Relaxed structures: Hf2TiSiO8

Shear strain was applied to Hf2TiSiO8 between [110] and [001]. The strain is the decrease of the right angle between them, in hundredths of a radian. Indices refer to the conventional cell of the ordered crystal (I-4m2). Only the atoms relaxed in the strained cells.

Hf2TiSiO8 (I-4m2), relaxed in PBEsol (VASP):
{"group": "I-4m2", "cell": {"a": 6.652, "c": 6.147}, "sites": [["Hf", "2a", 0, 0, 0], ["Hf", "2c", 0, 0.5, 0.25], ["O", "8i", 0, 0.1931, 0.298], ["O", "8i", 0, 0.3158, 0.9279], ["Si", "2d", 0, 0.5, 0.75], ["Ti", "2b", 0, 0, 0.5]]}

Hf2TiSiO8 (I-4m2), relaxed in LAK (VASP):
{"group": "I-4m2", "cell": {"a": 6.681, "c": 6.223}, "sites": [["Hf", "2a", 0, 0, 0], ["Hf", "2c", 0, 0.5, 0.25], ["O", "8i", 0, 0.194, 0.2981], ["O", "8i", 0, 0.3165, 0.9242], ["Si", "2d", 0, 0.5, 0.75], ["Ti", "2b", 0, 0, 0.5]]}

Hf2TiSiO8 (I-4m2), +1.2% shear strain between [110] and [001], relaxed in PBEsol (VASP):
{"group": "C2", "cell": {"a": 6.147, "b": 9.408, "c": 5.588, "beta": 122.68}, "sites": [["Hf", "2a", 0, 0, 0], ["Hf", "2b", 0, 0.2499, 0.5], ["O", "4c", 0.0857, 0.8417, 0.3145], ["O", "4c", 0.1043, 0.4035, 0.807], ["O", "4c", 0.2003, 0.0966, 0.8067], ["O", "4c", 0.231, 0.1575, 0.317], ["Si", "2b", 0, 0.7495, 0.5], ["Ti", "2a", 0, 0.502, 0]]}

Hf2TiSiO8 (I-4m2), +1.2% shear strain between [110] and [001], relaxed in LAK (VASP):
{"group": "C2", "cell": {"a": 6.223, "b": 9.449, "c": 5.626, "beta": 122.89}, "sites": [["Hf", "2a", 0, 0, 0], ["Hf", "2b", 0, 0.2496, 0.5], ["O", "4c", 0.0815, 0.8415, 0.3147], ["O", "4c", 0.1036, 0.403, 0.8055], ["O", "4c", 0.2003, 0.097, 0.8064], ["O", "4c", 0.235, 0.1581, 0.3182], ["Si", "2b", 0, 0.7497, 0.5], ["Ti", "2a", 0, 0.5015, 0]]}

Hf2TiSiO8 (I-4m2), +2.4% shear strain between [110] and [001], relaxed in PBEsol (VASP):
{"group": "C2", "cell": {"a": 6.148, "b": 9.408, "c": 5.557, "beta": 122.19}, "sites": [["Hf", "2a", 0, 0.0001, 0], ["Hf", "2b", 0, 0.2497, 0.5], ["O", "4c", 0.0854, 0.8413, 0.3132], ["O", "4c", 0.103, 0.4036, 0.807], ["O", "4c", 0.1991, 0.0966, 0.8065], ["O", "4c", 0.232, 0.1572, 0.3181], ["Si", "2b", 0, 0.749, 0.5], ["Ti", "2a", 0, 0.5039, 0]]}

Hf2TiSiO8 (I-4m2), +2.4% shear strain between [110] and [001], relaxed in LAK (VASP):
{"group": "C2", "cell": {"a": 6.223, "b": 9.449, "c": 5.595, "beta": 122.4}, "sites": [["Hf", "2a", 0, 0.9999, 0], ["Hf", "2b", 0, 0.2496, 0.5], ["O", "4c", 0.0811, 0.8409, 0.313], ["O", "4c", 0.1018, 0.4032, 0.8056], ["O", "4c", 0.1985, 0.0971, 0.806], ["O", "4c", 0.2362, 0.1575, 0.3197], ["Si", "2b", 0, 0.749, 0.5], ["Ti", "2a", 0, 0.5042, 0]]}

Hf2TiSiO8 (I-4m2), +3.6% shear strain between [110] and [001], relaxed in PBEsol (VASP):
{"group": "C2", "cell": {"a": 6.148, "b": 9.408, "c": 5.527, "beta": 121.71}, "sites": [["Hf", "2a", 0, 0.0001, 0], ["Hf", "2b", 0, 0.2496, 0.5], ["O", "4c", 0.0852, 0.8409, 0.3119], ["O", "4c", 0.1017, 0.4037, 0.8069], ["O", "4c", 0.1979, 0.0965, 0.8062], ["O", "4c", 0.233, 0.1569, 0.3192], ["Si", "2b", 0, 0.7485, 0.5], ["Ti", "2a", 0, 0.5058, 0]]}

Hf2TiSiO8 (I-4m2), +3.6% shear strain between [110] and [001], relaxed in LAK (VASP):
{"group": "C2", "cell": {"a": 6.224, "b": 9.449, "c": 5.564, "beta": 121.92}, "sites": [["Hf", "2a", 0, 0.9998, 0], ["Hf", "2b", 0, 0.2491, 0.5], ["O", "4c", 0.0802, 0.8407, 0.3112], ["O", "4c", 0.1004, 0.4033, 0.8049], ["O", "4c", 0.1977, 0.097, 0.8065], ["O", "4c", 0.2371, 0.1573, 0.3213], ["Si", "2b", 0, 0.7487, 0.5], ["Ti", "2a", 0, 0.5057, 0]]}
